Crystal record: CdHfRe2Fe2 (Pm)

CdHfRe2Fe2 was derived from MgHfRe2Fe2 (Pm; itself made from ScRe2 by substitution) by replacing Mg by Cd.

The geometry is from PBEsol (420 eV cutoff) under symmetry constraints. Single-point runs followed with r2SCAN. Values from the machine-learned potential MACE-MPA-0 follow a separate relaxation.

Computing times, on virtual CPUs of a shared Intel Xeon (Granite Rapids) server
Method | k-points | One run
PBEsol | 7×4×7 | 2.3 min on 16 CPUs
r2SCAN | 7×4×7 | 4.4 min on 6 CPUs
MACE-MPA-0 | n/a | under 1 s on 1 CPU
One run is the wall time to compute the 12-atom cell from scratch, at fixed geometry with those k-points, plus any analysis of its bands, orbitals and charges, which differs between methods.

The density of states is a broadened average over interpolated bands, and can be 20% or more from the value at the Fermi level itself. Bulk CdHfRe2Fe2 was computed with parallel spins. At its relaxed geometry under PBEsol, the lower of two antiparallel starts ends within 15 meV per magnetic atom, so the true order is left open.

The crystal is monoclinic, Pm (No. 6), with a = 5.014 Å, b = 8.256 Å, c = 5.018 Å, β = 119.9°. Its sites are Cd 2c (0.670, 0.187, 0.330); Fe 1b (0.830, 1/2, 0.169), 1a (0.167, 0, 0.341), 2c (0.999, 0.249, 0.001); Hf 2c (0.334, 0.311, 0.663); Re 1a (0.167, 0, 0.837), 1b (0.835, 1/2, 0.668), 1a (0.655, 0, 0.829), 1b (0.339, 1/2, 0.168).

Property | Method and value
Formation energy (eV/atom) | PBEsol gives 0.011, MACE-MPA-0 gives 0.034
Spin moment per atom (μB) | PBEsol gives 0.43, r2SCAN gives 0.67
Volume per atom (Å³) | PBEsol gives 15.00, MACE-MPA-0 gives 15.65
Bulk modulus (GPa) | MACE-MPA-0 gives 173
Density of states within 0.4 eV of E_F (states/eV per atom) | PBEsol gives 0.91, r2SCAN gives 0.71

It has no band gap in PBEsol, and the states at the Fermi level are mainly Fe d and Re d.

At 0 K, MACE-MPA-0 finds no imaginary vibration in a supercell of 48 atoms.